Crystal record: In2AlNSb2 (Imm2)

This crystal was derived from In2AlAsSb2 (Imm2; itself made from InSb by substitution) by replacing As by N.

VASP relaxed the cell in PBEsol, with PBE PAW potentials (N, Al, In_d, Sb), a 520 eV cutoff, Gaussian smearing of 0.1 eV. A copy was also relaxed with the machine-learned potential PET-OMAD-S.

Computing times, on virtual CPUs of a shared server
Method | k-points | One run
PBEsol (VASP) | 8×8×8 | 4.3 min on 1 CPU
PET-OMAD-S | n/a | under 1 s on 1 CPU
One run is the wall time to compute the 6-atom cell from scratch, at fixed geometry with those k-points, plus any analysis of its bands, orbitals and charges, which differs between methods.

An atom moved by 0.9 Å as the cell relaxed, so its bonds may not be those that it was built with. The cell's proportions changed by 44% as it relaxed. A machine-learned potential finds that this structure, once disturbed, distorts and gains at least 58 meV per atom. The density of states is a broadened average over interpolated bands, and can be 20% or more from the value at the Fermi level itself.

The crystal is orthorhombic, Imm2 (No. 44), with a = 3.262 Å, b = 4.513 Å, c = 19.919 Å. Its sites are Al 2a (0, 0, 0.7003); N 2b (0, 1/2, 0.2451); In 2a (0, 0, 0.9951), 2a (0, 0, 0.2790); Sb 2b (1/2, 0, 0.4103), 2b (1/2, 0, 0.1202).

Property | Method and value
Formation energy (eV/atom) | PBEsol gives −0.045, PET-OMAD-S gives −0.046
Volume per atom (Å³) | PBEsol gives 24.43, PET-OMAD-S gives 24.65
Density of states at E_F (states/eV per atom) | PBEsol gives 0.34

It has no band gap in PBEsol. With 11×11×11 k-points in place of 8×8×8, PBEsol gives a density of states at E_F of 0.41 states/eV per atom.

At 0 K, PET-OMAD-S finds almost no stiffness against one strain.